C16N8H48BrCl3 (P1)

This crystal was derived from C4N2H12Br (P21/c) by replacing 75% of the Br by Cl in an ordered pattern.

How was it computed?
Structure relaxed by r2SCAN in our DFT code. Also run on that structure: the hybrid HSE06 (VASP).

Computing times, on virtual CPUs of a shared AMD EPYC server
Method | k-points | One run
r2SCAN (our DFT code) | 4×2×2 | 2.3 min on 2 CPUs
HSE06 (VASP) | 2×1×1 | not given
One run is the wall time to compute the 76-atom cell from scratch, at fixed geometry with those k-points, plus any analysis of its bands, orbitals and charges, which differs between methods.

The formation energy's elemental references include the Br2 molecule and diamond-cubic C.

Where are the atoms?
The crystal is triclinic (P1). Its primitive cell in POSCAR format:
C16N8H48BrCl3
1.0
5.8815 -0.0293 0.0074
-0.0562 12.392 -0.0064
-1.6426 0.0029 9.1111
H C N Cl Br
48 16 8 3 1
Direct
0.9522 0.8016 0.0949
0.0411 0.2934 0.4079
0.0416 0.2032 0.9102
0.9566 0.7085 0.5864
0.9631 0.7279 0.9422
0.0323 0.2193 0.5621
0.0366 0.2776 0.0642
0.9623 0.7811 0.4316
0.7412 0.8162 0.9444
0.2533 0.3102 0.5565
0.2527 0.1861 0.0583
0.7442 0.6886 0.4404
0.6734 0.5304 0.3085
0.3254 0.0289 0.1906
0.3291 0.4643 0.6892
0.676 0.9723 0.8096
0.6479 0.6204 0.97
0.3473 0.1156 0.5329
0.3576 0.3805 0.034
0.6457 0.8842 0.461
0.8483 0.6207 0.1356
0.1493 0.1139 0.3664
0.1565 0.3822 0.869
0.8478 0.8883 0.6257
0.3193 0.4607 0.3693
0.6797 0.9626 0.1304
0.6839 0.5346 0.631
0.3195 0.0379 0.8692
0.306 0.5782 0.4732
0.6977 0.082 0.0306
0.7001 0.4171 0.5276
0.3024 0.9182 0.9685
0.4092 0.7551 0.0574
0.586 0.253 0.4476
0.5886 0.2431 0.9463
0.4122 0.7477 0.5521
0.6099 0.7778 0.2182
0.3864 0.2748 0.2864
0.3847 0.2212 0.7864
0.6156 0.7279 0.7121
0.3377 0.5681 0.1379
0.6581 0.067 0.3642
0.6632 0.43 0.862
0.3463 0.9363 0.6336
0.2723 0.6704 0.2561
0.7264 0.1718 0.2493
0.7297 0.3249 0.7482
0.2719 0.832 0.7468
0.7241 0.6702 0.0635
0.2714 0.1648 0.4393
0.2778 0.3313 0.9408
0.7247 0.8363 0.5551
0.426 0.5226 0.4345
0.5753 0.025 0.0664
0.5788 0.4723 0.5656
0.4242 0.9756 0.9329
0.5376 0.7154 0.1394
0.4587 0.2126 0.3646
0.4612 0.2834 0.8643
0.5409 0.7892 0.6332
0.4141 0.6306 0.2162
0.5835 0.13 0.287
0.5875 0.3661 0.7857
0.4174 0.8726 0.7105
0.8543 0.7599 0.0075
0.139 0.2525 0.4952
0.1418 0.2439 0.9974
0.8564 0.7481 0.4993
0.5641 0.5838 0.3445
0.4358 0.0837 0.1566
0.44 0.4108 0.6549
0.5641 0.9174 0.8423
0.8769 0.3768 0.2116
0.1272 0.8801 0.2892
0.8763 0.1204 0.7125
0.1324 0.6169 0.7942

What does the calculation predict?
Property | Method and value
Band gap (eV) | r2SCAN gives 5.50, HSE06 gives 6.40
Formation energy (eV/atom) | r2SCAN gives −0.300
Volume per atom (Å³) | r2SCAN gives 8.74
Bulk modulus (GPa) | r2SCAN gives 12

In r2SCAN the gap is direct. GLLB-SC in the program GPAW has no result, as it didn't converge within the allowed steps.

What is known of its stability?
At 0 K, PBEsol in our DFT code finds no imaginary vibration at the zone centre.